Cubic Sr4TeSe3 from first principles

Sr4TeSe3 was derived from BaS (Fm-3m) by replacing 75% of the S by Se in an ordered pattern, then replacing S by Te, then replacing Ba by Sr.

Method
GPAW relaxed the cell in PBE, with GPAW's PBE PAW data sets, plane waves to 450 eV, Gaussian smearing of 0.02 eV. That geometry also served for the hybrid HSE06 (VASP). A copy was also relaxed with the machine-learned potential PET-OMat-S.

Computing times, on virtual CPUs of a shared server
Method | k-points | One run
PBE (GPAW) | 4×4×4 | 88 s on 2 CPUs
revTPSS (VASP) | 4×4×4 | not given
HSE06 (VASP) | 2×2×2 | not given
PET-OMat-S | n/a | under 1 s on 1 CPU
One run is the wall time to compute the 8-atom cell from scratch, at fixed geometry with those k-points, plus any analysis of its bands, orbitals and charges, which differs between methods.

Spin-orbit coupling is left out of the properties listed below, though the crystal holds Te.

Properties
Property | Method and value
Band gap (eV) | PBE gives 2.12, HSE06 gives 2.92
Formation energy (eV/atom) | PBE gives −1.954, PET-OMat-S gives −1.955
Volume per atom (Å³) | PBE gives 33.00, PET-OMat-S gives 33.10
Bulk modulus (GPa) | PET-OMat-S gives 39
Harmonic-mean electron mass (m_e) | PBE gives 0.386
Harmonic-mean hole mass (m_e) | PBE gives 0.41

In PBE the gap is direct in this ordered cell; the valence edge is mainly Se p and Te p; the conduction edge is mainly Sr d.

Stability
At 0 K, PET-OMat-S finds no imaginary vibration in a supercell of 64 atoms.

Structure
The crystal is cubic, Pm-3m (No. 221), with a = 6.415 Å. Its sites are Se 3c (0, 1/2, 1/2); Te 1a (0, 0, 0); Sr 3d (0, 0, 1/2), 1b (1/2, 1/2, 1/2).